Relaxed structures: GdPS

In GdPS, one S atom in 16 (site 2 of 2) was replaced by Se, Br or I. All runs used one cell of 48 atoms, in which the atoms and the lattice relaxed.

GdPS (Pnma), spin-polarized, relaxed in PBEsol:
{"group": "Pnma", "cell": {"a": 5.348, "b": 5.307, "c": 16.557}, "sites": [["Gd", "4c", 0.0153, 0.25, 0.3536], ["Gd", "4c", 0.0155, 0.75, 0.1381], ["P", "8d", 0.2074, 0.5361, 0.5025], ["S", "4c", 0.0122, 0.25, 0.1831], ["S", "4c", 0.0148, 0.75, 0.3115]]}

GdPS (Pnma), spin-polarized, relaxed in r2SCAN:
{"group": "Pnma", "cell": {"a": 5.442, "b": 5.391, "c": 16.833}, "sites": [["Gd", "4c", 0.0133, 0.75, 0.3526], ["Gd", "4c", 0.0148, 0.25, 0.138], ["P", "8d", 0.2013, 0.0408, 0.5028], ["S", "4c", 0.0094, 0.75, 0.183], ["S", "4c", 0.0135, 0.25, 0.3111]]}

GdPS (Pnma), spin-polarized, relaxed in HSE06:
{"group": "Pnma", "cell": {"a": 5.428, "b": 5.375, "c": 16.803}, "sites": [["Gd", "4c", 0.0148, 0.75, 0.147], ["Gd", "4c", 0.0164, 0.25, 0.3621], ["P", "8d", 0.2016, 0.04, 0.9972], ["S", "4c", 0.0113, 0.75, 0.3166], ["S", "4c", 0.0153, 0.25, 0.1888]]}

Se substituting for S (site 2 of 2) in GdPS (Pnma), 1 in 16, spin-polarized, relaxed in PBEsol:
48
Lattice="-5.3585 5.3159 0.0005 5.3585 5.3159 -0.0005 0.0016 -5.3159 -16.5847" pbc="T T T"
P 1.112 -2.467 -16.562
P -4.246 -0.191 -16.562
P 1.111 -0.196 -16.549
P 1.111 2.854 -16.549
Gd -2.791 1.329 -14.319
Gd 2.63 1.329 -14.317
Gd -0.08 -1.366 -14.176
Gd -0.08 4.024 -14.176
S -2.743 -1.329 -13.558
S 2.616 -1.329 -13.559
S -0.077 -3.987 -13.447
Se -0.077 1.329 -13.422
S -2.759 1.329 -11.413
S 2.603 1.329 -11.413
S -0.063 -1.328 -11.324
S -0.063 3.986 -11.324
Gd -2.759 3.987 -10.725
Gd 2.599 3.987 -10.726
Gd -0.082 6.645 -10.568
Gd -0.083 1.329 -10.506
P -1.577 -0.197 -8.323
P -1.577 2.855 -8.323
P 3.79 2.85 -8.329
P -1.569 5.124 -8.328
P 1.576 0.193 -8.235
P -3.792 2.464 -8.244
P 1.576 2.465 -8.235
P 1.566 5.509 -8.244
Gd 0.083 -1.33 -5.998
Gd 0.083 3.987 -5.998
Gd -2.598 1.329 -5.86
Gd 2.764 1.329 -5.856
S 0.064 1.329 -5.259
S 0.066 6.645 -5.253
S -2.6 3.987 -5.165
S 2.758 3.987 -5.166
S 0.079 3.987 -3.13
S 0.079 9.302 -3.13
S -2.613 6.645 -3.037
S 2.744 6.645 -3.038
Gd 0.083 1.329 -2.443
Gd 0.083 6.645 -2.431
Gd -2.596 3.987 -2.299
Gd 2.763 3.987 -2.299
P -1.107 2.464 -0.058
P 4.252 5.51 -0.058
P -1.109 5.509 -0.049
P -1.109 7.78 -0.049

Se substituting for S (site 2 of 2) in GdPS (Pnma), 1 in 16, spin-polarized, relaxed in r2SCAN:
48
Lattice="-5.451 5.4003 0.0007 5.451 5.4003 -0.0007 0.0021 -5.4003 -16.8551" pbc="T T T"
P 1.098 -2.481 -16.823
P -4.353 -0.219 -16.823
P 1.098 -0.225 -16.814
P 1.098 2.925 -16.814
Gd -2.83 1.35 -14.554
Gd 2.68 1.35 -14.55
Gd -0.068 -1.387 -14.388
Gd -0.068 4.087 -14.388
S 2.678 -1.35 -13.782
S -2.773 -1.35 -13.781
S -0.069 -4.05 -13.664
Se -0.07 1.35 -13.638
S -2.802 1.35 -11.603
S 2.661 1.35 -11.603
S -0.048 -1.353 -11.504
S -0.048 4.053 -11.504
Gd -2.793 4.05 -10.92
Gd 2.658 4.051 -10.92
Gd -0.079 1.35 -10.678
Gd -0.077 6.75 -10.735
P -1.636 -0.224 -8.467
P -1.636 2.924 -8.467
P 3.82 2.922 -8.472
P -1.631 5.178 -8.471
P 1.634 0.222 -8.364
P -3.824 2.478 -8.37
P 1.634 2.478 -8.364
P 1.627 5.622 -8.371
Gd 0.079 -1.351 -6.099
Gd 0.079 4.051 -6.099
Gd -2.655 1.35 -5.938
Gd 2.799 1.35 -5.935
S 0.05 1.35 -5.345
S 0.051 6.75 -5.342
S -2.654 4.05 -5.243
S 2.797 4.05 -5.243
S 0.072 4.05 -3.188
S 0.072 9.451 -3.188
S -2.675 6.75 -3.086
S 2.776 6.75 -3.086
Gd 0.072 1.35 -2.499
Gd 0.072 6.75 -2.49
Gd 2.805 4.05 -2.335
Gd -2.646 4.051 -2.334
P -1.093 2.478 -0.062
P -1.094 5.622 -0.059
P 4.358 5.622 -0.063
P -1.094 7.879 -0.059

Se substituting for S (site 2 of 2) in GdPS (Pnma), 1 in 16, spin-polarized, relaxed in HSE06:
48
Lattice="-5.4372 5.3841 0.0008 5.4372 5.3841 -0.0008 0.0024 -5.3841 -16.8337" pbc="T T T"
P 1.098 -2.477 -16.803
P -4.339 -0.215 -16.803
P 1.098 -0.22 -16.793
P 1.098 2.912 -16.793
Gd -2.832 1.346 -14.537
Gd 2.664 1.346 -14.534
Gd -0.076 -1.382 -14.378
Gd -0.076 4.074 -14.378
S -2.776 -1.346 -13.758
S 2.661 -1.346 -13.758
S -0.078 -4.038 -13.647
Se -0.08 1.346 -13.617
S -2.803 1.346 -11.588
S 2.644 1.346 -11.588
S -0.057 -1.348 -11.497
S -0.057 4.04 -11.497
Gd -2.794 4.038 -10.899
Gd 2.643 4.038 -10.9
Gd -0.087 1.346 -10.663
Gd -0.086 6.73 -10.72
P -1.63 -0.22 -8.454
P -1.63 2.912 -8.454
P 3.813 2.909 -8.46
P -1.624 5.167 -8.459
P 1.627 0.217 -8.354
P -3.816 2.475 -8.36
P 1.627 2.475 -8.354
P 1.621 5.602 -8.361
Gd 0.088 -1.347 -6.092
Gd 0.088 4.039 -6.092
Gd -2.64 1.346 -5.938
Gd 2.8 1.346 -5.935
S 0.06 1.346 -5.332
S 0.061 6.73 -5.327
S -2.637 4.038 -5.237
S 2.801 4.038 -5.238
S 0.082 4.038 -3.183
S 0.082 9.422 -3.183
S -2.658 6.73 -3.089
S 2.779 6.73 -3.089
Gd 0.08 1.346 -2.489
Gd 0.08 6.73 -2.478
Gd -2.63 4.039 -2.33
Gd 2.807 4.038 -2.33
P -1.093 2.475 -0.062
P -1.094 5.601 -0.057
P 4.345 5.602 -0.063
P -1.094 7.859 -0.057

Br substituting for S (site 2 of 2) in GdPS (Pnma), 1 in 16, spin-polarized, relaxed in PBEsol:
48
Lattice="-5.3614 5.2905 -0.0001 5.3614 5.2905 0.0001 -0.0003 -5.2905 -16.5755" pbc="T T T"
P 1.133 -2.465 -16.567
P -4.229 -0.181 -16.567
P 1.132 -0.182 -16.54
P 1.132 2.827 -16.54
Gd 2.679 1.323 -14.355
Gd -2.831 1.323 -14.35
Gd -0.081 -1.398 -14.208
Gd -0.081 4.043 -14.208
S -2.744 -1.323 -13.558
S 2.617 -1.322 -13.557
S -0.072 -3.968 -13.45
Br -0.069 1.323 -13.393
S -2.734 1.323 -11.428
S 2.593 1.323 -11.424
S -0.062 -1.301 -11.342
S -0.062 3.946 -11.342
Gd -2.756 3.968 -10.695
Gd 2.606 3.968 -10.695
Gd -0.077 6.613 -10.553
Gd -0.077 1.323 -10.394
P -1.562 -0.189 -8.297
P -3.823 2.465 -8.259
P -1.562 2.834 -8.297
P 3.82 2.824 -8.315
P -1.542 5.112 -8.315
P 1.538 5.47 -8.259
P 1.561 0.18 -8.23
P 1.561 2.466 -8.23
Gd 0.078 -1.324 -6.003
Gd 0.078 3.969 -6.003
Gd -2.609 1.323 -5.873
Gd 2.763 1.323 -5.862
S 0.06 1.323 -5.253
S -2.609 3.967 -5.162
S 2.752 3.969 -5.162
S 0.063 6.613 -5.24
S 0.072 3.971 -3.117
S 0.072 9.255 -3.117
S -2.616 6.613 -3.029
S 2.74 6.613 -3.033
Gd 0.078 1.323 -2.441
Gd 0.077 6.613 -2.414
Gd -2.601 3.967 -2.297
Gd 2.76 3.969 -2.297
P -1.131 2.463 -0.05
P 4.23 5.472 -0.05
P -1.135 5.471 -0.02
P -1.135 7.755 -0.02

Br substituting for S (site 2 of 2) in GdPS (Pnma), 1 in 16, spin-polarized, relaxed in r2SCAN:
48
Lattice="-5.4584 5.3711 -0.0001 5.4584 5.3711 0.0001 -0.0002 -5.3711 -16.8317" pbc="T T T"
P 1.121 -2.476 -16.813
P -4.337 -0.21 -16.813
P 1.119 -0.212 -16.785
P 1.119 2.897 -16.785
Gd -2.889 1.343 -14.585
Gd 2.735 1.343 -14.587
Gd -0.078 -1.424 -14.413
Gd -0.078 4.11 -14.413
S -2.784 -1.343 -13.772
S 2.675 -1.343 -13.772
S -0.069 -4.028 -13.654
Br -0.066 1.343 -13.605
S -2.782 1.343 -11.612
S 2.645 1.343 -11.606
S -0.054 -1.32 -11.513
S -0.054 4.006 -11.513
Gd -2.8 4.028 -10.88
Gd 2.658 4.029 -10.88
Gd -0.08 6.714 -10.703
Gd -0.081 1.343 -10.532
P 3.855 2.896 -8.453
P -1.604 5.16 -8.453
P -1.622 -0.215 -8.434
P 1.62 0.21 -8.351
P -3.859 2.475 -8.382
P 1.62 2.475 -8.351
P -1.622 2.901 -8.434
P 1.599 5.581 -8.382
Gd 0.081 -1.344 -6.104
Gd 0.081 4.029 -6.104
Gd -2.661 1.343 -5.95
Gd 2.808 1.343 -5.937
S 0.052 1.343 -5.336
S 0.055 6.714 -5.325
S -2.66 4.027 -5.235
S 2.799 4.029 -5.235
S 0.07 4.031 -3.171
S 0.07 9.397 -3.171
S -2.673 6.714 -3.073
S 2.78 6.714 -3.076
Gd 0.074 1.343 -2.496
Gd 0.073 6.714 -2.466
Gd -2.647 4.028 -2.328
Gd 2.811 4.029 -2.328
P -1.118 2.474 -0.052
P 4.341 5.583 -0.052
P -1.122 5.582 -0.023
P -1.122 7.846 -0.023

I substituting for S (site 2 of 2) in GdPS (Pnma), 1 in 16, spin-polarized, relaxed in PBEsol:
48
Lattice="-5.3765 5.3045 0.0006 5.3765 5.3045 -0.0006 0.002 -5.3045 -16.635" pbc="T T T"
P 1.135 -0.187 -16.614
P 1.135 2.84 -16.614
Gd -2.87 1.326 -14.442
Gd 2.726 1.326 -14.445
Gd -0.079 -1.447 -14.298
Gd -0.079 4.1 -14.298
S -2.749 -1.326 -13.621
S 2.627 -1.326 -13.622
S -0.069 -3.978 -13.48
I -0.067 1.326 -13.375
S -0.061 -1.313 -11.365
S -2.756 1.326 -11.45
S 2.615 1.326 -11.445
S -0.061 3.965 -11.365
Gd -2.761 3.979 -10.731
Gd 2.616 3.978 -10.732
Gd -0.077 6.631 -10.563
Gd -0.081 1.326 -10.34
P -1.581 -0.199 -8.308
P -3.835 2.47 -8.272
P 3.828 2.832 -8.333
P -1.581 2.851 -8.308
P -1.549 5.124 -8.332
P 1.541 5.487 -8.272
P 1.577 0.182 -8.232
P 1.577 2.471 -8.232
Gd 0.079 -1.328 -6.018
Gd 0.079 3.98 -6.018
Gd -2.618 1.326 -5.886
Gd 2.775 1.326 -5.869
S 0.06 1.326 -5.277
S 0.064 6.631 -5.257
S -2.616 3.977 -5.179
S 2.76 3.98 -5.18
S 0.073 3.982 -3.136
S 0.073 9.279 -3.136
S -2.622 6.631 -3.042
S 2.747 6.631 -3.048
Gd 0.08 1.326 -2.474
Gd 0.078 6.631 -2.431
Gd -2.607 3.978 -2.322
Gd 2.77 3.979 -2.322
P -1.128 2.467 -0.082
P 4.248 5.49 -0.083
P 1.136 2.834 -0.023
P -4.241 5.123 -0.022
P -1.134 5.488 -0.039
P -1.134 7.773 -0.039

I substituting for S (site 2 of 2) in GdPS (Pnma), 1 in 16, spin-polarized, relaxed in r2SCAN:
48
Lattice="-5.4736 5.3866 0.0011 5.4736 5.3866 -0.0011 0.0033 -5.3866 -16.8956" pbc="T T T"
P 1.124 -0.219 -16.866
P 1.124 2.912 -16.866
Gd -2.922 1.347 -14.683
Gd 2.783 1.347 -14.68
Gd -0.072 -1.475 -14.507
Gd -0.072 4.169 -14.507
S -2.786 -1.347 -13.84
S 2.688 -1.347 -13.841
S -0.063 -4.04 -13.698
I -0.063 1.347 -13.588
S -2.808 1.347 -11.63
S 2.678 1.347 -11.625
S -0.049 -1.338 -11.535
S -0.049 4.031 -11.535
Gd -2.803 4.039 -10.92
Gd 2.671 4.04 -10.921
Gd -0.077 6.733 -10.711
Gd -0.084 1.347 -10.483
P 3.862 2.908 -8.472
P -1.612 5.172 -8.471
P -1.639 -0.223 -8.447
P 1.633 0.213 -8.356
P -3.871 2.48 -8.394
P 1.633 2.48 -8.356
P -1.639 2.916 -8.447
P 1.603 5.6 -8.395
Gd 0.08 -1.348 -6.12
Gd 0.08 4.041 -6.12
Gd -2.671 1.347 -5.964
Gd 2.818 1.347 -5.947
S 0.05 1.347 -5.359
S -2.668 4.039 -5.252
S 2.806 4.041 -5.253
S 0.054 6.733 -5.343
S 0.07 4.043 -3.192
S 0.07 9.424 -3.192
S -2.682 6.733 -3.089
S 2.787 6.733 -3.093
Gd 0.074 1.347 -2.529
Gd 0.073 6.733 -2.488
Gd -2.654 4.039 -2.355
Gd 2.82 4.041 -2.356
P -1.115 2.478 -0.082
P 4.359 5.602 -0.083
P 1.124 2.904 -0.013
P -4.349 5.176 -0.012
P -1.121 5.6 -0.046
P -1.121 7.866 -0.046
